Relaxed structures: AuCu

In AuCu, one Cu atom in 16 was replaced by Si, Ti or W. All runs used one cell of 32 atoms, in which the atoms and the lattice relaxed.

AuCu (P4/mmm), relaxed in BEEF-vdW (VASP):
{"group": "P4/mmm", "cell": {"a": 2.968, "c": 3.52}, "sites": [["Au", "1d", 0.5, 0.5, 0.5], ["Cu", "1a", 0, 0, 0]]}

Si substituting for Cu in AuCu (P4/mmm), 1 in 16, relaxed in r2SCAN (our DFT code):
{"group": "I4/mmm", "cell": {"a": 8.202, "c": 13.877}, "sites": [["Au", "16n", 0, 0.2493, 0.1236], ["Au", "16n", 0, 0.2504, 0.374], ["Cu", "2b", 0, 0, 0.5], ["Cu", "4c", 0, 0.5, 0], ["Cu", "4d", 0, 0.5, 0.25], ["Cu", "4e", 0, 0, 0.2512], ["Cu", "8f", 0.25, 0.25, 0.25], ["Cu", "8h", 0.2454, 0.2454, 0.5], ["Si", "2a", 0, 0, 0]]}

Si substituting for Cu in AuCu (P4/mmm), 1 in 16, relaxed in PBEsol (our DFT code):
{"group": "I4/mmm", "cell": {"a": 8.098, "c": 13.931}, "sites": [["Au", "16n", 0, 0.2495, 0.1237], ["Au", "16n", 0, 0.2501, 0.3741], ["Cu", "2b", 0, 0, 0.5], ["Cu", "4c", 0, 0.5, 0], ["Cu", "4d", 0, 0.5, 0.25], ["Cu", "4e", 0, 0, 0.2506], ["Cu", "8f", 0.25, 0.25, 0.25], ["Cu", "8h", 0.2457, 0.2457, 0.5], ["Si", "2a", 0, 0, 0]]}

Si substituting for Cu in AuCu (P4/mmm), 1 in 16, relaxed in BEEF-vdW (VASP):
{"group": "I4/mmm", "cell": {"a": 8.39, "c": 14.119}, "sites": [["Au", "16n", 0, 0.249, 0.1233], ["Au", "16n", 0, 0.2504, 0.374], ["Cu", "2b", 0, 0, 0.5], ["Cu", "4c", 0, 0.5, 0], ["Cu", "4d", 0, 0.5, 0.25], ["Cu", "4e", 0, 0, 0.251], ["Cu", "8f", 0.25, 0.25, 0.25], ["Cu", "8h", 0.2454, 0.2454, 0.5], ["Si", "2a", 0, 0, 0]]}

Si substituting for Cu in AuCu (P4/mmm), 1 in 16, relaxed in r2SCAN+SOC (our DFT code):
{"group": "I4/mmm", "cell": {"a": 8.099, "c": 14.146}, "sites": [["Au", "16n", 0, 0.2494, 0.1235], ["Au", "16n", 0, 0.2503, 0.374], ["Cu", "2b", 0, 0, 0.5], ["Cu", "4c", 0, 0.5, 0], ["Cu", "4d", 0, 0.5, 0.25], ["Cu", "4e", 0, 0, 0.2508], ["Cu", "8f", 0.25, 0.25, 0.25], ["Cu", "8h", 0.2456, 0.2456, 0.5], ["Si", "2a", 0, 0, 0]]}

Si substituting for Cu in AuCu (P4/mmm), 1 in 16, relaxed in HSE06 (our DFT code):
{"group": "I4/mmm", "cell": {"a": 8.07, "c": 14.596}, "sites": [["Au", "16n", 0, 0.2495, 0.1231], ["Au", "16n", 0, 0.2502, 0.3739], ["Cu", "2b", 0, 0, 0.5], ["Cu", "4c", 0, 0.5, 0], ["Cu", "4d", 0, 0.5, 0.25], ["Cu", "4e", 0, 0, 0.25], ["Cu", "8f", 0.25, 0.25, 0.25], ["Cu", "8h", 0.246, 0.246, 0.5], ["Si", "2a", 0, 0, 0]]}

Si substituting for Cu in AuCu (P4/mmm), 1 in 16, relaxed in HISS (our DFT code):
{"group": "I4/mmm", "cell": {"a": 8.043, "c": 14.64}, "sites": [["Au", "16n", 0, 0.2494, 0.1228], ["Au", "16n", 0, 0.2502, 0.3739], ["Cu", "2b", 0, 0, 0.5], ["Cu", "4c", 0, 0.5, 0], ["Cu", "4d", 0, 0.5, 0.25], ["Cu", "4e", 0, 0, 0.25], ["Cu", "8f", 0.25, 0.25, 0.25], ["Cu", "8h", 0.2463, 0.2463, 0.5], ["Si", "2a", 0, 0, 0]]}

Ti substituting for Cu in AuCu (P4/mmm), 1 in 16, relaxed in r2SCAN (our DFT code):
{"group": "I4/mmm", "cell": {"a": 8.268, "c": 13.735}, "sites": [["Au", "16n", 0, 0.2482, 0.3746], ["Au", "16n", 0, 0.2536, 0.1254], ["Cu", "2b", 0, 0, 0.5], ["Cu", "4c", 0, 0.5, 0], ["Cu", "4d", 0, 0.5, 0.25], ["Cu", "4e", 0, 0, 0.2475], ["Cu", "8f", 0.25, 0.25, 0.25], ["Cu", "8h", 0.2494, 0.2494, 0], ["Ti", "2a", 0, 0, 0]]}

Ti substituting for Cu in AuCu (P4/mmm), 1 in 16, relaxed in PBEsol (our DFT code):
{"group": "I4/mmm", "cell": {"a": 8.121, "c": 13.928}, "sites": [["Au", "16n", 0, 0.2484, 0.3748], ["Au", "16n", 0, 0.2532, 0.1256], ["Cu", "2b", 0, 0, 0.5], ["Cu", "4c", 0, 0.5, 0], ["Cu", "4d", 0, 0.5, 0.25], ["Cu", "4e", 0, 0, 0.2482], ["Cu", "8f", 0.25, 0.25, 0.25], ["Cu", "8h", 0.2492, 0.2492, 0], ["Ti", "2a", 0, 0, 0]]}

Ti substituting for Cu in AuCu (P4/mmm), 1 in 16, relaxed in BEEF-vdW (VASP):
{"group": "I4/mmm", "cell": {"a": 8.46, "c": 13.97}, "sites": [["Au", "16n", 0, 0.2484, 0.3747], ["Au", "16n", 0, 0.2527, 0.125], ["Cu", "2b", 0, 0, 0.5], ["Cu", "4c", 0, 0.5, 0], ["Cu", "4d", 0, 0.5, 0.25], ["Cu", "4e", 0, 0, 0.2475], ["Cu", "8f", 0.25, 0.25, 0.25], ["Cu", "8h", 0.2489, 0.2489, 0], ["Ti", "2a", 0, 0, 0]]}

Ti substituting for Cu in AuCu (P4/mmm), 1 in 16, relaxed in r2SCAN+SOC (our DFT code):
{"group": "I4/mmm", "cell": {"a": 8.222, "c": 13.806}, "sites": [["Au", "16n", 0, 0.2482, 0.3745], ["Au", "16n", 0, 0.2535, 0.1254], ["Cu", "2b", 0, 0, 0.5], ["Cu", "4c", 0, 0.5, 0], ["Cu", "4d", 0, 0.5, 0.25], ["Cu", "4e", 0, 0, 0.2477], ["Cu", "8f", 0.25, 0.25, 0.25], ["Cu", "8h", 0.2496, 0.2496, 0], ["Ti", "2a", 0, 0, 0]]}

Ti substituting for Cu in AuCu (P4/mmm), 1 in 16, relaxed in HSE06 (our DFT code):
{"group": "I4/mmm", "cell": {"a": 8.275, "c": 13.953}, "sites": [["Au", "16n", 0, 0.2481, 0.3742], ["Au", "16n", 0, 0.2531, 0.1242], ["Cu", "2b", 0, 0, 0.5], ["Cu", "4c", 0, 0.5, 0], ["Cu", "4d", 0, 0.5, 0.25], ["Cu", "4e", 0, 0, 0.2469], ["Cu", "8f", 0.25, 0.25, 0.25], ["Cu", "8h", 0.2498, 0.2498, 0.5], ["Ti", "2a", 0, 0, 0]]}

Ti substituting for Cu in AuCu (P4/mmm), 1 in 16, relaxed in HISS (our DFT code):
{"group": "I4/mmm", "cell": {"a": 8.257, "c": 13.971}, "sites": [["Au", "16n", 0, 0.248, 0.374], ["Au", "16n", 0, 0.2531, 0.1239], ["Cu", "2b", 0, 0, 0.5], ["Cu", "4c", 0, 0.5, 0], ["Cu", "4d", 0, 0.5, 0.25], ["Cu", "4e", 0, 0, 0.2466], ["Cu", "8f", 0.25, 0.25, 0.25], ["Cu", "8h", 0.2493, 0.2493, 0.5], ["Ti", "2a", 0, 0, 0]]}

W substituting for Cu in AuCu (P4/mmm), 1 in 16, relaxed in r2SCAN (our DFT code):
{"group": "I4/mmm", "cell": {"a": 8.232, "c": 13.879}, "sites": [["Au", "16n", 0, 0.2486, 0.3766], ["Au", "16n", 0, 0.2534, 0.1279], ["Cu", "2b", 0, 0, 0.5], ["Cu", "4c", 0, 0.5, 0], ["Cu", "4d", 0, 0.5, 0.25], ["Cu", "4e", 0, 0, 0.2505], ["Cu", "8f", 0.25, 0.25, 0.25], ["Cu", "8h", 0.2435, 0.2435, 0], ["W", "2a", 0, 0, 0]]}

W substituting for Cu in AuCu (P4/mmm), 1 in 16, relaxed in PBEsol (our DFT code):
{"group": "I4/mmm", "cell": {"a": 8.08, "c": 14.101}, "sites": [["Au", "16n", 0, 0.2488, 0.3763], ["Au", "16n", 0, 0.2531, 0.1278], ["Cu", "2b", 0, 0, 0.5], ["Cu", "4c", 0, 0.5, 0], ["Cu", "4d", 0, 0.5, 0.25], ["Cu", "4e", 0, 0, 0.2509], ["Cu", "8f", 0.25, 0.25, 0.25], ["Cu", "8h", 0.2443, 0.2443, 0], ["W", "2a", 0, 0, 0]]}

W substituting for Cu in AuCu (P4/mmm), 1 in 16, relaxed in BEEF-vdW (VASP):
{"group": "I4/mmm", "cell": {"a": 8.416, "c": 14.125}, "sites": [["Au", "16n", 0, 0.2488, 0.3766], ["Au", "16n", 0, 0.2526, 0.1274], ["Cu", "2b", 0, 0, 0.5], ["Cu", "4c", 0, 0.5, 0], ["Cu", "4d", 0, 0.5, 0.25], ["Cu", "4e", 0, 0, 0.2502], ["Cu", "8f", 0.25, 0.25, 0.25], ["Cu", "8h", 0.243, 0.243, 0], ["W", "2a", 0, 0, 0]]}

W substituting for Cu in AuCu (P4/mmm), 1 in 16, relaxed in r2SCAN+SOC (our DFT code):
{"group": "I4/mmm", "cell": {"a": 8.135, "c": 14.129}, "sites": [["Au", "16n", 0, 0.2487, 0.3762], ["Au", "16n", 0, 0.2532, 0.1276], ["Cu", "2b", 0, 0, 0.5], ["Cu", "4c", 0, 0.5, 0], ["Cu", "4d", 0, 0.5, 0.25], ["Cu", "4e", 0, 0, 0.2508], ["Cu", "8f", 0.25, 0.25, 0.25], ["Cu", "8h", 0.2444, 0.2444, 0], ["W", "2a", 0, 0, 0]]}

W substituting for Cu in AuCu (P4/mmm), 1 in 16, relaxed in HSE06 (our DFT code):
{"group": "I4/mmm", "cell": {"a": 8.194, "c": 14.251}, "sites": [["Au", "16n", 0, 0.2487, 0.376], ["Au", "16n", 0, 0.2525, 0.1264], ["Cu", "2b", 0, 0, 0.5], ["Cu", "4c", 0, 0.5, 0], ["Cu", "4d", 0, 0.5, 0.25], ["Cu", "4e", 0, 0, 0.25], ["Cu", "8f", 0.25, 0.25, 0.25], ["Cu", "8h", 0.2446, 0.2446, 0], ["W", "2a", 0, 0, 0]]}

W substituting for Cu in AuCu (P4/mmm), 1 in 16, relaxed in HISS (our DFT code):
{"group": "I4/mmm", "cell": {"a": 8.167, "c": 14.299}, "sites": [["Au", "16n", 0, 0.2487, 0.3757], ["Au", "16n", 0, 0.2524, 0.126], ["Cu", "2b", 0, 0, 0.5], ["Cu", "4c", 0, 0.5, 0], ["Cu", "4d", 0, 0.5, 0.25], ["Cu", "4e", 0, 0, 0.2498], ["Cu", "8f", 0.25, 0.25, 0.25], ["Cu", "8h", 0.2449, 0.2449, 0], ["W", "2a", 0, 0, 0]]}
